Monoclinic YSc5C2 from first principles

YSc5C2 was derived from Y3C (Immm) by replacing 83.3% of the Y by Sc in an ordered pattern.

How was it computed?
Structure relaxed by r2SCAN in our DFT code. Relaxed separately: the hybrid HSEsol (our DFT code) and PBEsol (our DFT code).

Computing times, on virtual CPUs of a shared AMD EPYC server
Method | k-points | One run
r2SCAN (our DFT code) | 7×6×7 | 67 s on 1 CPU
PBEsol (our DFT code) | 7×6×7 | 46 s on 1 CPU
r2SCAN-L (VASP) | 7×6×7 | not given
r2SCAN+SOC (our DFT code) | 7×6×7 | 2.1 min on 2 CPUs
HSEsol (our DFT code) | 6×5×6 | 1.8 min on 4 CPUs
RPA@r2SCAN (VASP) | n/a | not given
One run is the wall time to compute the 8-atom cell from scratch, at fixed geometry with those k-points, plus any analysis of its bands, orbitals and charges, which differs between methods. The RPA's time for a cell covers about twenty starts of its program, on the primitive cell and several k-meshes, which count as one run.

The formation energy's elemental references include diamond-cubic C. HSEsol tends to make a metal's bands too wide and its moments too large, so a GGA is often nearer to measurement. HSEsol is HSE06's screened hybrid on PBEsol in place of PBE. The density of states is a broadened average over interpolated bands, and can be 20% or more from the value at the Fermi level itself.

Where are the atoms?
data_YSc5C2
_symmetry_space_group_name_H-M 'C2/m'
_symmetry_Int_Tables_number 12
_cell_length_a 5.842
_cell_length_b 10.255
_cell_length_c 5.838
_cell_angle_alpha 90
_cell_angle_beta 110.63
_cell_angle_gamma 90
loop_
_atom_site_label
_atom_site_fract_x
_atom_site_fract_y
_atom_site_fract_z
C1 0.2587 0 0.738
Y1 0 0 0
Sc1 0 0.5 0.5
Sc2 0 0.1521 0.5
Sc3 0 0.3493 0

What does the calculation predict?
Property | Method and value
Formation energy (eV/atom) | r2SCAN gives −0.385, PBEsol gives −0.294
Volume per atom (Å³) | r2SCAN gives 20.46, HSEsol gives 19.93, PBEsol gives 19.69
Bulk modulus (GPa) | r2SCAN gives 71, PBEsol gives 73
Density of states within 0.4 eV of E_F (states/eV per atom) | r2SCAN gives 0.97, HSEsol gives 0.74, PBEsol gives 1.08
Shear modulus (GPa) | r2SCAN gives 46, PBEsol gives 47
Debye temperature from elasticity (K) | r2SCAN gives 443, PBEsol gives 443

It has no band gap in r2SCAN, and the states at the Fermi level are mainly Sc d. It has none in HSEsol either.

What is known of its stability?
At 0 K, PBEsol finds no imaginary vibration at the zone centre. Its r2SCAN energy of mixing from Y3C and Sc3C in the Immm structure is +21 meV/atom. The RPA's numerical error is about 5 meV per atom in a crystal with a clear gap and 15 in one without, or at times three times that, so it doesn't resolve smaller differences. In RPA@r2SCAN (VASP), at the r2SCAN geometry, this crystal's formation energy from the elements is −0.346 eV/atom.